Relaxed structures: Co3NiSi8

A uniaxial stress strained Co3NiSi8 along [100]. Positive strain is tensile. Indices refer to the conventional cell of the ordered crystal (Cmmm). On the cubic axes of the simpler crystal in which Co and Ni aren't told apart, [100] is of the type <110>. The atoms and the rest of the lattice relaxed, so that the only stress is the imposed one.

Co3NiSi8 (Cmmm), +1.5% uniaxial strain along [100], relaxed in PBE (VASP):
{"group": "Cmmm", "cell": {"a": 7.698, "b": 10.651, "c": 3.797}, "sites": [["Co", "2c", 0, 0.5, 0.5], ["Co", "4e", 0.25, 0.25, 0], ["Ni", "2d", 0, 0, 0.5], ["Si", "4i", 0, 0.1285, 0], ["Si", "4i", 0, 0.3748, 0], ["Si", "8q", 0.2463, 0.3747, 0.5]]}

Co3NiSi8 (Cmmm), +3% uniaxial strain along [100], relaxed in PBE (VASP):
{"group": "Cmmm", "cell": {"a": 7.812, "b": 10.571, "c": 3.795}, "sites": [["Co", "2c", 0, 0.5, 0.5], ["Co", "4e", 0.25, 0.25, 0], ["Ni", "2d", 0, 0, 0.5], ["Si", "4i", 0, 0.1293, 0], ["Si", "4i", 0, 0.3738, 0], ["Si", "8q", 0.2461, 0.3757, 0.5]]}

Co3NiSi8 (Cmmm), +4.5% uniaxial strain along [100], relaxed in PBE (VASP):
{"group": "Cmmm", "cell": {"a": 7.925, "b": 10.505, "c": 3.793}, "sites": [["Co", "2c", 0, 0.5, 0.5], ["Co", "4e", 0.25, 0.25, 0], ["Ni", "2d", 0, 0, 0.5], ["Si", "4i", 0, 0.1299, 0], ["Si", "4i", 0, 0.373, 0], ["Si", "8q", 0.2459, 0.3765, 0.5]]}

Co3NiSi8 (Cmmm), +4.5% uniaxial strain along [100], other dimensions held, relaxed in PBE (VASP):
{"group": "Cmmm", "cell": {"a": 7.925, "b": 10.746, "c": 3.796}, "sites": [["Co", "2c", 0, 0.5, 0.5], ["Co", "4e", 0.25, 0.25, 0], ["Ni", "2d", 0, 0, 0.5], ["Si", "4i", 0, 0.1304, 0], ["Si", "4i", 0, 0.3729, 0], ["Si", "8q", 0.2458, 0.3765, 0.5]]}
